Computed properties of Ca3P2As4Cl4 (P3m1)

This crystal was modelled from Ba3P2As4I4 (P3m1; itself made from Ba3P2S8 by substitution) by replacing Ba by Pb, then replacing I by Cl, then replacing Pb by Ca.

The geometry is from rev-vdW-DF2 (VASP, 450 eV cutoff) under symmetry constraints.

Computing times, on virtual CPUs of a shared server
Method | k-points | One run
rev-vdW-DF2 (VASP) | 6×6×4 | 2.1 min on 8 CPUs
One run is the wall time to compute the 13-atom cell from scratch, at fixed geometry with those k-points, plus any analysis of its bands, orbitals and charges, which differs between methods.

An atom moved by 1.8 Å as the cell relaxed, so its bonds may not be those that it was built with. A machine-learned potential finds that this structure, once disturbed, distorts and gains at least 347 meV per atom. The density of states is a broadened average over interpolated bands, and can be 20% or more from the value at the Fermi level itself. The orbitals' densities at the program's own Fermi level add up to more than the rev-vdW-DF2 density of states. Two such values in three are over 10% too low, and some by half. In a related crystal, the density of states within 0.4 eV of E_F still moved on a denser k-mesh. The formation energy's elemental references include orthorhombic P.

Property | rev-vdW-DF2
Formation energy (eV/atom) | −0.808
Volume per atom (Å³) | 23.73
Density of states within 0.4 eV of E_F (states/eV per atom) | 0.41

It has no band gap in rev-vdW-DF2, and the states at the Fermi level are mainly As p and P p.

Trigonal, P3m1 (No. 156), with a = 6.080 Å, c = 9.635 Å
P 1b (1/3, 2/3, 0.170), 1a (0, 0, 0.926)
As 3d (0.5049, 0.0098, 0.327), 1b (1/3, 2/3, 0.935)
Cl 3d (0.3340, 0.1670, 0.648), 1a (0, 0, 0.144)
Ca 1a (0, 0, 0.430), 1b (1/3, 2/3, 0.606), 1c (2/3, 1/3, 0.865)